Relaxed structures: MgZn2S3

One point defect at a time was put into MgZn2S3: Mg vacancy (site 1 of 2); S vacancy (site 1 of 6). The perfect cell has 36 atoms. Its lattice was held, and the atoms relaxed.

A neutral Mg vacancy (site 1 of 2) in MgZn2S3 (P3m1), 36-atom cell, spin-polarized, relaxed in PBEsol (VASP):
{"group": "P31m", "cell": {"a": 6.665, "c": 18.975}, "sites": [["Mg", "2b", "1/3", "2/3", 0.1633], ["Mg", "3c", 0, 0.3301, 0.3343], ["S", "1a", 0, 0, 0.0346], ["S", "1a", 0, 0, 0.7087], ["S", "2b", "1/3", "2/3", 0.0322], ["S", "2b", "1/3", "2/3", 0.7092], ["S", "3c", 0, 0.309, 0.2065], ["S", "3c", 0, 0.333, 0.5468], ["S", "3c", 0, 0.6643, 0.3843], ["S", "3c", 0, 0.6673, 0.8708], ["Zn", "1a", 0, 0, 0.8317], ["Zn", "2b", "1/3", "2/3", 0.8325], ["Zn", "3c", 0, 0.3334, 0.6691], ["Zn", "3c", 0, 0.666, 0.5056], ["Zn", "3c", 0, 0.6731, 0.9957]]}

A neutral S vacancy (site 1 of 6) in MgZn2S3 (P3m1), 36-atom cell, relaxed in PBEsol (VASP):
35
Lattice="-5.7724 -3.3327 0 0 6.6654 0 0 0 -18.975" pbc="T T T"
Zn -1.938 2.916 -18.759
S -3.823 -0.068 -16.618
S -0.052 6.597 -16.618
S -1.938 3.297 -16.513
Zn -5.756 -1.182 -15.839
Zn -1.938 -1.118 -15.751
Zn -3.892 2.15 -15.839
S -3.868 2.191 -13.494
S -0.007 2.191 -13.494
S -1.938 5.524 -13.438
Zn -1.938 1.095 -12.709
Zn -3.871 4.409 -12.706
Zn -0.004 4.409 -12.706
S -3.862 -2.214 -10.373
S -1.938 1.121 -10.371
S -0.013 4.452 -10.373
Zn -3.866 0.012 -9.596
Zn -0.009 0.012 -9.596
Zn -1.938 3.347 -9.598
S -5.761 -3.278 -7.264
S -3.886 0.055 -7.264
S -1.938 3.38 -7.269
Mg -1.938 1.145 -6.378
Mg -3.839 -2.155 -6.322
Mg -0.036 4.51 -6.322
S -3.784 -2.053 -3.855
S -1.938 1.193 -3.925
S -0.091 4.612 -3.855
Mg -3.858 2.343 -3.046
Mg -0.017 2.343 -3.046
Mg -1.938 -0.912 -2.712
S -5.69 -1.136 -0.612
S -3.958 2.196 -0.612
Zn -3.414 -0.091 -0.005
Zn -0.461 -0.091 -0.005
